Relaxed structures: InGa5P6

In InGa5P6, one P atom in 12 (site 5 of 6) was replaced by N or As. All runs used one cell of 24 atoms, in which the atoms and the lattice relaxed.

InGa5P6 (P1), relaxed in r2SCAN:
24
Lattice="0.0002 7.8112 -0.0005 2.256 3.9061 -6.3934 -10.1556 -1.953 -0.0012" pbc="T T T"
Ga 2.224 3.906 -6.387
Ga 2.224 7.812 -6.387
P -5.722 1.953 -5.517
P -5.722 5.859 -5.518
Ga -1.479 3.906 -5.299
Ga -1.479 7.811 -5.3
P 0.736 3.905 -4.524
P 0.736 7.811 -4.524
Ga -5.274 3.906 -4.264
Ga -5.274 7.812 -4.264
P -3.016 3.906 -3.464
P -3.016 7.811 -3.465
Ga 1.1 5.859 -3.225
Ga 1.101 9.764 -3.225
P -6.823 3.906 -2.527
P -6.823 7.812 -2.527
Ga -2.599 1.953 -2.14
Ga -2.599 5.859 -2.14
P -0.357 1.953 -1.338
P -0.357 5.858 -1.338
In -6.384 1.954 -1.056
In -6.384 5.859 -1.056
P -4.007 1.952 -0.225
P -4.007 5.858 -0.225

InGa5P6 (P1), relaxed in PBE:
24
Lattice="0.0005 7.8896 -0.0006 2.2785 3.9454 -6.4551 -10.253 -1.9731 -0.0002" pbc="T T T"
Ga 2.248 3.946 -6.449
Ga 2.248 7.89 -6.449
P -5.774 1.972 -5.571
P -5.774 5.917 -5.571
Ga -1.493 3.945 -5.351
Ga -1.492 7.89 -5.351
P 0.745 3.945 -4.567
P 0.745 7.889 -4.568
Ga -5.323 3.945 -4.305
Ga -5.323 7.89 -4.305
P -3.044 3.945 -3.497
P -3.044 7.89 -3.497
Ga 1.112 5.918 -3.256
Ga 1.112 9.862 -3.256
P -6.886 3.945 -2.547
P -6.886 7.89 -2.548
Ga -2.624 1.973 -2.16
Ga -2.624 5.917 -2.16
P -0.361 1.972 -1.35
P -0.361 5.917 -1.35
In -6.446 1.973 -1.067
In -6.446 5.917 -1.067
P -4.049 1.972 -0.227
P -4.049 5.916 -0.227

InGa5P6 (P1), relaxed in r2SCAN+D4:
24
Lattice="0.0001 7.7808 -0.0005 2.2474 3.8908 -6.3689 -10.1171 -1.9454 -0.0013" pbc="T T T"
Ga 2.215 3.891 -6.363
Ga 2.215 7.781 -6.363
P -5.701 1.945 -5.496
P -5.701 5.836 -5.496
Ga -1.474 3.891 -5.279
Ga -1.474 7.781 -5.279
P 0.733 3.89 -4.506
P 0.733 7.781 -4.506
Ga -5.253 3.891 -4.248
Ga -5.252 7.781 -4.249
P -3.005 3.89 -3.451
P -3.005 7.781 -3.451
Ga 1.096 5.836 -3.213
Ga 1.096 9.726 -3.213
P -6.797 3.891 -2.518
P -6.797 7.781 -2.518
Ga -2.588 1.946 -2.132
Ga -2.588 5.836 -2.132
P -0.356 1.945 -1.332
P -0.356 5.835 -1.333
In -6.359 1.946 -1.051
In -6.359 5.836 -1.051
P -3.991 1.945 -0.224
P -3.991 5.835 -0.224

N substituting for P (site 5 of 6) in InGa5P6 (P1), 1 in 12, relaxed in r2SCAN:
24
Lattice="0.0036 7.6994 -0.0015 2.2253 3.852 -6.2997 -10.0238 -1.9295 -0.0056" pbc="T T T"
Ga 2.208 3.848 -6.291
P -5.575 5.771 -5.466
P -5.642 1.924 -5.436
Ga -1.488 4.058 -5.364
Ga -1.473 7.493 -5.358
P 0.681 3.893 -4.501
P 0.729 7.654 -4.487
Ga -5.19 3.857 -4.197
Ga -5.22 7.688 -4.189
P -2.97 3.844 -3.419
P -2.984 7.702 -3.415
Ga 0.972 1.942 -3.205
Ga -8.897 3.822 -3.152
P -6.788 0.054 -2.482
P -6.677 3.801 -2.447
Ga -2.592 5.773 -2.122
Ga -2.719 1.924 -1.907
P -0.427 1.923 -1.292
P -0.357 5.774 -1.323
In -6.3 5.795 -1.065
In -6.036 1.91 -0.957
N -3.935 1.92 -0.215
P -3.949 5.776 -0.218
Ga -10.005 1.922 -0.015

N substituting for P (site 5 of 6) in InGa5P6 (P1), 1 in 12, relaxed in PBE:
24
Lattice="0.0005 7.7757 -0.0009 2.2476 3.8887 -6.3659 -10.1208 -1.9446 -0.0024" pbc="T T T"
Ga 2.231 3.886 -6.357
P -5.692 1.946 -5.492
P -5.63 5.832 -5.522
Ga -1.505 4.094 -5.419
Ga -1.491 7.565 -5.414
P 0.69 3.93 -4.548
P 0.735 7.729 -4.534
Ga -5.239 3.899 -4.237
Ga -5.269 7.768 -4.229
P -2.998 3.881 -3.452
P -3.011 7.778 -3.45
Ga 0.983 1.959 -3.238
Ga -8.986 3.865 -3.181
P -6.851 0.06 -2.505
P -6.742 3.845 -2.468
Ga -2.622 5.83 -2.143
Ga -2.748 1.942 -1.929
P -0.432 1.942 -1.307
P -0.364 5.832 -1.336
In -6.361 5.86 -1.072
In -6.101 1.935 -0.964
N -3.98 1.935 -0.218
P -3.99 5.829 -0.218
Ga -10.105 1.945 -0.011

As substituting for P (site 5 of 6) in InGa5P6 (P1), 1 in 12, relaxed in r2SCAN:
24
Lattice="0.0002 7.8376 -0.0005 2.2637 3.9193 -6.4156 -10.182 -1.9597 0.0017" pbc="T T T"
Ga 2.231 3.919 -6.41
Ga 2.223 7.838 -6.406
P -5.735 1.959 -5.535
P -5.749 5.879 -5.528
Ga -1.473 3.88 -5.289
Ga -1.478 7.876 -5.292
P 0.75 3.911 -4.531
P 0.738 7.845 -4.535
Ga -5.288 3.917 -4.278
Ga -5.283 7.84 -4.28
P -3.022 3.919 -3.474
P -3.021 7.837 -3.475
Ga 1.097 5.883 -3.243
Ga 1.124 9.792 -3.233
P -6.85 3.93 -2.543
P -6.83 7.828 -2.536
Ga -2.573 1.96 -2.183
Ga -2.599 5.878 -2.144
P -0.342 1.959 -1.346
P -0.356 5.878 -1.342
In -6.46 1.963 -1.077
In -6.399 5.876 -1.054
As -4.024 1.959 -0.228
P -4.017 5.878 -0.225

As substituting for P (site 5 of 6) in InGa5P6 (P1), 1 in 12, relaxed in PBE:
24
Lattice="0.0007 7.9184 -0.0007 2.2869 3.9599 -6.4794 -10.2824 -1.9804 0.0027" pbc="T T T"
Ga 2.254 3.96 -6.474
Ga 2.246 7.919 -6.47
P -5.789 1.979 -5.591
P -5.804 5.939 -5.584
Ga -1.486 3.918 -5.34
Ga -1.492 7.96 -5.343
P 0.759 3.951 -4.575
P 0.747 7.927 -4.58
Ga -5.34 3.957 -4.321
Ga -5.334 7.921 -4.322
P -3.051 3.96 -3.508
P -3.05 7.918 -3.509
Ga 1.109 5.944 -3.275
Ga 1.138 9.893 -3.265
P -6.916 3.971 -2.564
P -6.895 7.907 -2.557
Ga -2.597 1.98 -2.206
Ga -2.625 5.939 -2.165
P -0.345 1.979 -1.36
P -0.359 5.938 -1.355
In -6.527 1.983 -1.089
In -6.462 5.936 -1.065
As -4.067 1.979 -0.23
P -4.06 5.938 -0.227

As substituting for P (site 5 of 6) in InGa5P6 (P1), 1 in 12, relaxed in r2SCAN+D4:
24
Lattice="0.0002 7.8067 -0.0006 2.2551 3.9039 -6.391 -10.143 -1.9519 0.0018" pbc="T T T"
Ga 2.221 3.904 -6.385
Ga 2.213 7.807 -6.382
P -5.714 1.951 -5.513
P -5.729 5.856 -5.506
Ga -1.468 3.865 -5.268
Ga -1.474 7.845 -5.271
P 0.747 3.895 -4.513
P 0.735 7.814 -4.518
Ga -5.267 3.902 -4.262
Ga -5.262 7.809 -4.264
P -3.011 3.904 -3.461
P -3.01 7.806 -3.461
Ga 1.092 5.86 -3.23
Ga 1.12 9.753 -3.221
P -6.824 3.915 -2.534
P -6.804 7.796 -2.527
Ga -2.562 1.952 -2.175
Ga -2.589 5.855 -2.137
P -0.341 1.952 -1.341
P -0.354 5.855 -1.337
In -6.435 1.956 -1.072
In -6.373 5.853 -1.048
As -4.008 1.951 -0.227
P -4 5.855 -0.224
